Relaxed structures: Ge7Si3

One point defect at a time was put into Ge7Si3: Ge-on-Si antisite (site 3 of 3); Ge vacancy (site 1 of 7); Ge vacancy (site 5 of 7). The perfect cell has 40 atoms. Its lattice was held, and the atoms relaxed.

A neutral Ge-on-Si antisite (site 3 of 3) in Ge7Si3 (R3m), 40-atom cell, relaxed in PBE (GPAW):
{"group": "R3m", "cell": {"a": 8.025, "c": 49.08}, "sites": [["Ge", "3a", 0, 0, 0.1494], ["Ge", "3a", 0, 0, 0.2], ["Ge", "3a", 0, 0, 0.3492], ["Ge", "3a", 0, 0, 0.5512], ["Ge", "3a", 0, 0, 0.602], ["Ge", "3a", 0, 0, 0.7486], ["Ge", "3a", 0, 0, 0.7993], ["Ge", "3a", 0, 0, 0.9514], ["Ge", "9b", 0.0002, 0.5001, 0.2005], ["Ge", "9b", 0.0002, 0.5001, 0.1498], ["Ge", "9b", 0.0009, 0.5004, 0.3495], ["Ge", "9b", 0.1668, 0.3336, 0.0815], ["Ge", "9b", 0.1669, 0.3338, 0.1324], ["Ge", "9b", 0.1672, 0.3344, 0.8843], ["Ge", "9b", 0.169, 0.3381, 0.935], ["Si", "3a", 0, 0, 0.0006], ["Si", "3a", 0, 0, 0.3988], ["Si", "9b", 0, 0.5, 0.9515], ["Si", "9b", 0.0001, 0.5001, 0.9997], ["Si", "9b", 0.0007, 0.5004, 0.399]]}

A neutral Ge vacancy (site 1 of 7) in Ge7Si3 (R3m), 40-atom cell, relaxed in PBE (GPAW):
{"group": "R3m", "cell": {"a": 8.025, "c": 49.08}, "sites": [["Ge", "3a", 0, 0, 0.0537], ["Ge", "3a", 0, 0, 0.1054], ["Ge", "3a", 0, 0, 0.2494], ["Ge", "3a", 0, 0, 0.3004], ["Ge", "3a", 0, 0, 0.6494], ["Ge", "3a", 0, 0, 0.7007], ["Ge", "9b", 0.0015, 0.5007, 0.702], ["Ge", "9b", 0.0016, 0.5008, 0.8501], ["Ge", "9b", 0.0017, 0.5008, 0.6508], ["Ge", "9b", 0.1669, 0.3338, 0.4368], ["Ge", "9b", 0.1674, 0.3349, 0.3857], ["Ge", "9b", 0.1685, 0.3369, 0.6319], ["Ge", "9b", 0.169, 0.3381, 0.5807], ["Si", "3a", 0, 0, 0.4528], ["Si", "3a", 0, 0, 0.5011], ["Si", "3a", 0, 0, 0.8556], ["Si", "9b", 0.0014, 0.5007, 0.8994], ["Si", "9b", 0.0048, 0.5024, 0.4539], ["Si", "9b", 0.0122, 0.5061, 0.5026]]}

A neutral Ge vacancy (site 5 of 7) in Ge7Si3 (R3m), 40-atom cell, relaxed in PBE (GPAW):
{"group": "R3m", "cell": {"a": 8.025, "c": 49.08}, "sites": [["Ge", "3a", 0, 0, 0.0505], ["Ge", "3a", 0, 0, 0.1017], ["Ge", "3a", 0, 0, 0.2483], ["Ge", "3a", 0, 0, 0.2994], ["Ge", "3a", 0, 0, 0.6586], ["Ge", "3a", 0, 0, 0.8503], ["Ge", "9b", 0.0023, 0.5012, 0.6495], ["Ge", "9b", 0.0048, 0.5024, 0.2493], ["Ge", "9b", 0.0115, 0.5057, 0.301], ["Ge", "9b", 0.1672, 0.3345, 0.0334], ["Ge", "9b", 0.1673, 0.3346, 0.1823], ["Ge", "9b", 0.1685, 0.337, 0.4336], ["Ge", "9b", 0.177, 0.3539, 0.3818], ["Si", "3a", 0, 0, 0.4496], ["Si", "3a", 0, 0, 0.4985], ["Si", "3a", 0, 0, 0.9008], ["Si", "9b", 0.0014, 0.5007, 0.4996], ["Si", "9b", 0.0015, 0.5008, 0.4511], ["Si", "9b", 0.1669, 0.3338, 0.2323]]}
